Computed properties of SiGeS4 (P1)

SiGeS4 was modelled from SiS2 (I-42d) by making a 1 + 1 superlattice of Si and Ge (110) planes, then rearranging the Ge and Si atoms into a pattern of space group P1.

Method
VASP relaxed the cell in HSE06, with PBE PAW potentials (Si, S, Ge_d), a 500 eV cutoff, Gaussian smearing of 0.02 eV, 25% exact exchange screened at 0.2 1/Å, and energies, forces and stresses corrected to twice the k-points along each axis by r2SCAN's change. A copy was also relaxed with r2SCAN (VASP).

Computing times, on virtual CPUs of a shared Intel Xeon server
Method | k-points | One run
HSE06 (VASP) | 2×2×2 | 8.8 min on 16 CPUs
r2SCAN (VASP) | 3×3×3 | 6.1 min on 8 CPUs
MVS (VASP) | 3×3×3 | 5.9 min on 6 CPUs
CAM-B3LYP (VASP) | 2×2×2 | 8.5 min on 16 CPUs
One run is the wall time to compute the 24-atom cell from scratch, at fixed geometry with those k-points, plus any analysis of its bands, orbitals and charges, which differs between methods. Semilocal runs correct the energies, forces and stresses of HSE06 (VASP) for a coarse k-mesh, and a single run's time leaves them out.

The formation energy's elemental references include the S8 molecule. The HSE06 k-mesh is coarse, which can put its gap about 0.05 eV off.

Properties
Band gap (eV): HSE06 gives 3.86, r2SCAN gives 2.96
Formation energy (eV/atom): HSE06 gives −0.535, r2SCAN gives −0.585
Volume per atom (Å³): HSE06 gives 23.50, r2SCAN gives 23.19

In HSE06 the gap is nearly direct in this ordered cell; the conduction edge is mainly S p and Ge s. CAM-B3LYP typically makes a semiconductor's gap 2.5 eV too wide. The hybrid CAM-B3LYP in the program VASP disagrees on the band gap, giving 6.70 eV.

Stability
At 0 K, the machine-learned potential MACE-MPA-0 finds no imaginary vibration at the zone centre. In HSE06 another ordering, of space group I-4, lies 2 meV/atom lower.

Structure
The crystal is triclinic (P1). Its primitive cell in POSCAR format:
SiGeS4
1.0
0.0002 0.0014 -7.9901
5.3575 5.9282 -0.0012
3.8735 -8.8877 3.9966
Ge Si S
4 4 16
Direct
0.1253 0.6205 0.7476
0.3795 0.3776 0.2523
0.6224 0.1272 0.7476
0.9998 0.9976 0.0024
0.8728 0.8748 0.2523
0.2453 0.7501 0.4977
0.5025 0.5048 0.0024
0.7524 0.2474 0.4977
0.0428 0.3175 0.6186
0.3024 0.0748 0.1277
0.5358 0.8242 0.6185
0.7933 0.5839 0.1278
0.4285 0.6706 0.8785
0.6825 0.4209 0.3802
0.9245 0.1735 0.8755
0.1643 0.9166 0.3734
0.5798 0.298 0.6162
0.8272 0.0456 0.1327
0.0787 0.7975 0.6208
0.3326 0.5513 0.1228
0.4531 0.2142 0.8806
0.7055 0.9559 0.3757
0.9479 0.6957 0.8731
0.2013 0.4597 0.378